Crystal record: Bi2TeSe6 (C2/m)

This crystal was built from Sb2TeSe6 (C2/m) by replacing Sb by Bi.

We optimised the atoms and lattice with plane-wave r2SCAN+D3(BJ) in VASP, keeping the symmetry. We then ran the hybrid HSE06+D3(BJ) (VASP) on the result.

Computing times, on virtual CPUs of a shared Intel Xeon server
Method | k-points | One run
r2SCAN+D3(BJ) (VASP) | 8×4×8 | not given
r2SCAN+D3(BJ) (GPAW) | 8×4×8 | 5.4 min on 8 CPUs
OFR2 (VASP) | 8×4×8 | not given
r2SCAN+rVV10 (VASP) | 8×4×8 | not given
HSE06+D3(BJ) (VASP) | 8×4×8 | not given
One run is the wall time to compute the 9-atom cell from scratch, at fixed geometry with those k-points, plus any analysis of its bands, orbitals and charges, which differs between methods. HSE06+D3(BJ) (VASP) takes its exact exchange from every second k-point along each axis.

The cell's proportions changed by 39% as it relaxed. A machine-learned potential finds that this structure, once disturbed, distorts and gains at least 12 meV per atom. HSE06+D3(BJ) tends to make a metal's bands too wide and its moments too large, so a GGA is often nearer to measurement. The density of states is a broadened average over interpolated bands, and can be 20% or more from the value at the Fermi level itself.

{"space_group": "C2/m (No. 12)", "abc_angstrom": [13.703, 4.264, 8.206], "angles": [90, 92.64, 90], "sites": [["Se", "4i", 0.1284, 0, 0.5892], ["Se", "4i", 0.1934, 0, 0.1178], ["Se", "4i", 0.4466, 0, 0.2103], ["Bi", "4i", 0.3393, 0, 0.6604], ["Te", "2a", 0, 0, 0]]}

Property | Method and value
Formation energy (eV/atom) | r2SCAN+D3(BJ) gives −0.137
Volume per atom (Å³) | r2SCAN+D3(BJ) gives 26.61
Density of states at E_F (states/eV per atom) | r2SCAN+D3(BJ) gives 0.36, HSE06+D3(BJ) gives 0.28

It has no band gap in r2SCAN+D3(BJ), and the states at the Fermi level are mainly Se p. It has none in HSE06+D3(BJ) either. With 10×5×10 k-points in place of 8×4×8, r2SCAN+D3(BJ) gives a density of states at E_F of 0.40 states/eV per atom.